Relaxed structures: Cd2As3I

Biaxial strain was applied to Cd2As3I in the (010) plane. Positive strain is tensile. The atoms and the rest of the lattice relaxed, so that the only stress is the imposed one.

Cd2As3I (C2/c), relaxed in r2SCAN (VASP):
{"group": "C2/c", "cell": {"a": 8.525, "b": 9.679, "c": 8.052, "beta": 100.46}, "sites": [["As", "4e", 0, 0.2907, 0.75], ["As", "8f", 0.123, 0.4527, 0.9683], ["Cd", "8f", 0.244, 0.3561, 0.2872], ["I", "4e", 0, 0.1273, 0.25]]}

Cd2As3I (C2/c), -1% biaxial strain in the (010) plane, relaxed in r2SCAN (VASP):
{"group": "C2/c", "cell": {"a": 8.44, "b": 9.765, "c": 7.971, "beta": 100.45}, "sites": [["As", "4e", 0, 0.2922, 0.75], ["As", "8f", 0.1245, 0.453, 0.9691], ["Cd", "8f", 0.2449, 0.3555, 0.2893], ["I", "4e", 0, 0.1279, 0.25]]}

Cd2As3I (C2/c), -1% biaxial strain in the (010) plane, relaxed in PBEsol (VASP):
{"group": "C2/c", "cell": {"a": 8.334, "b": 9.671, "c": 7.885, "beta": 100.92}, "sites": [["As", "4e", 0, 0.2909, 0.75], ["As", "8f", 0.128, 0.4527, 0.9734], ["Cd", "8f", 0.245, 0.3532, 0.2963], ["I", "4e", 0, 0.1265, 0.25]]}

Cd2As3I (C2/c), +1% biaxial strain in the (010) plane, relaxed in r2SCAN (VASP):
{"group": "C2/c", "cell": {"a": 8.61, "b": 9.599, "c": 8.132, "beta": 100.45}, "sites": [["As", "4e", 0, 0.2893, 0.75], ["As", "8f", 0.1216, 0.4526, 0.9673], ["Cd", "8f", 0.2428, 0.3565, 0.2847], ["I", "4e", 0, 0.1265, 0.25]]}

Cd2As3I (C2/c), +1% biaxial strain in the (010) plane, relaxed in PBEsol (VASP):
{"group": "C2/c", "cell": {"a": 8.503, "b": 9.494, "c": 8.045, "beta": 100.92}, "sites": [["As", "4e", 0, 0.2875, 0.75], ["As", "8f", 0.1249, 0.4522, 0.9714], ["Cd", "8f", 0.2426, 0.3544, 0.2911], ["I", "4e", 0, 0.125, 0.25]]}

Cd2As3I (C2/c), +2% biaxial strain in the (010) plane, relaxed in r2SCAN (VASP):
{"group": "C2/c", "cell": {"a": 8.695, "b": 9.524, "c": 8.213, "beta": 100.45}, "sites": [["As", "4e", 0, 0.288, 0.75], ["As", "8f", 0.1203, 0.4525, 0.9664], ["Cd", "8f", 0.2416, 0.357, 0.2822], ["I", "4e", 0, 0.1259, 0.25]]}

Cd2As3I (C2/c), +2% biaxial strain in the (010) plane, relaxed in PBEsol (VASP):
{"group": "C2/c", "cell": {"a": 8.587, "b": 9.413, "c": 8.124, "beta": 100.92}, "sites": [["As", "4e", 0, 0.286, 0.75], ["As", "8f", 0.1235, 0.4519, 0.9703], ["Cd", "8f", 0.2414, 0.3551, 0.2885], ["I", "4e", 0, 0.1244, 0.25]]}

Cd2As3I (C2/c), +2% biaxial strain in the (010) plane, other dimensions held, relaxed in r2SCAN (VASP):
{"group": "C2/c", "cell": {"a": 8.695, "b": 9.68, "c": 8.213, "beta": 100.45}, "sites": [["As", "4e", 0, 0.2896, 0.75], ["As", "8f", 0.1203, 0.4534, 0.9652], ["Cd", "8f", 0.2412, 0.3567, 0.2799], ["I", "4e", 0, 0.1278, 0.25]]}

Cd2As3I (C2/c), +2% biaxial strain in the (010) plane, other dimensions held, relaxed in PBEsol (VASP):
{"group": "C2/c", "cell": {"a": 8.587, "b": 9.579, "c": 8.124, "beta": 100.92}, "sites": [["As", "4e", 0, 0.2877, 0.75], ["As", "8f", 0.1235, 0.453, 0.9689], ["Cd", "8f", 0.2412, 0.3551, 0.2859], ["I", "4e", 0, 0.1267, 0.25]]}
